Relaxed structures: TaNbN2

In TaNbN2, every N atom was replaced by C or P. Each began in the structure of TaNbN2, and the atoms and the lattice relaxed within its symmetry.

TaNbN2 (P-6m2), unstable to distortion according to a learned potential, relaxed in PBE (VASP):
{"group": "P-6m2", "cell": {"a": 2.972, "c": 11.39}, "sites": [["N", "1d", "1/3", "2/3", 0.5], ["N", "1e", "2/3", "1/3", 0], ["N", "2g", 0, 0, 0.2488], ["Nb", "2i", "2/3", "1/3", 0.3734], ["Ta", "2h", "1/3", "2/3", 0.1283]]}

TaNbC2 (P-6m2), relaxed in PBE (VASP):
{"group": "P-6m2", "cell": {"a": 3.146, "c": 10.738}, "sites": [["C", "1d", "1/3", "2/3", 0.5], ["C", "1e", "2/3", "1/3", 0], ["C", "2g", 0, 0, 0.2486], ["Nb", "2i", "2/3", "1/3", 0.3654], ["Ta", "2h", "1/3", "2/3", 0.1343]]}

TaNbP2 (P-6m2), unstable to distortion according to a learned potential, relaxed in PBE (VASP):
{"group": "P-6m2", "cell": {"a": 3.503, "c": 12.214}, "sites": [["Nb", "2i", "2/3", "1/3", 0.369], ["P", "1d", "1/3", "2/3", 0.5], ["P", "1e", "2/3", "1/3", 0], ["P", "2g", 0, 0, 0.249], ["Ta", "2h", "1/3", "2/3", 0.1299]]}

TaNbC2 (P-6m2), held on the lattice of TaNbN2, relaxed in PBE (VASP):
{"group": "P-6m2", "cell": {"a": 2.972, "c": 11.391}, "sites": [["C", "1d", "1/3", "2/3", 0.5], ["C", "1e", "2/3", "1/3", 0], ["C", "2g", 0, 0, 0.2488], ["Nb", "2i", "2/3", "1/3", 0.367], ["Ta", "2h", "1/3", "2/3", 0.1324]]}
